Li3Ta2NbO9 (Cmmm)

This crystal was built from K3Ta2NbO9 (Cmmm; itself made from KTaO3 by substitution) by replacing K by Li.

How was it computed?
Structure relaxed by HSE06 in our DFT code. Also run on that structure: revTPSS (VASP). Relaxed separately: r2SCAN (our DFT code) and the machine-learned potential SevenNet-l3i5.

Computing times, on virtual CPUs of a shared AMD EPYC server
Method | k-points | One run
HSE06 (our DFT code) | 6×6×7 | 48 s on 6 CPUs
r2SCAN (our DFT code) | 6×6×7 | 63 s on 1 CPU
revTPSS (VASP) | 6×6×7 | not given
r2SCANh (our DFT code) | 3×3×4 | 61 s on 2 CPUs
SevenNet-l3i5 | n/a | under 1 s on 1 CPU
One run is the wall time to compute the 15-atom cell from scratch, at fixed geometry with those k-points, plus any analysis of its bands, orbitals and charges, which differs between methods. Semilocal runs correct the energies, forces and stresses of r2SCANh (our DFT code) for a coarse k-mesh, and a single run's time leaves them out.

A machine-learned potential finds that this structure, once disturbed, distorts and gains at least 82 meV per atom.

Where are the atoms?
The crystal is orthorhombic, Cmmm (No. 65), with a = 5.518 Å, b = 16.748 Å, c = 3.917 Å. Its sites are O 8p (0.244, 0.0836, 0), 2d (0, 0, 1/2), 4e (1/4, 1/4, 0), 4j (0, 0.3431, 1/2); Li 2c (0, 1/2, 1/2), 4j (0, 0.1265, 1/2); Nb 2a (0, 0, 0); Ta 4i (0, 0.3310, 0). Ta has 6 O at 1.94 to 2.01 Å; Nb has 6 O at 1.94 to 1.96 Å.

What is known of its stability?
At 0 K, PBEsol in our DFT code finds it unstable, with imaginary vibration at the zone centre (down to 216i cm⁻¹).

What does the calculation predict?
Property | Method and value
Band gap (eV) | HSE06 gives 3.51, r2SCAN gives 2.53, revTPSS gives 2.12
Formation energy (eV/atom) | HSE06 gives −2.603, r2SCAN gives −2.733, SevenNet-l3i5 gives −2.494
Volume per atom (Å³) | HSE06 gives 12.07, r2SCAN gives 12.16, SevenNet-l3i5 gives 12.54
Harmonic-mean electron mass (m_e) | r2SCAN gives 0.453
Highest TO phonon at Γ (cm⁻¹) | SevenNet-l3i5 gives 937

In HSE06 the gap is indirect. mTASK in the program VASP has no result, as it failed a test of convergence.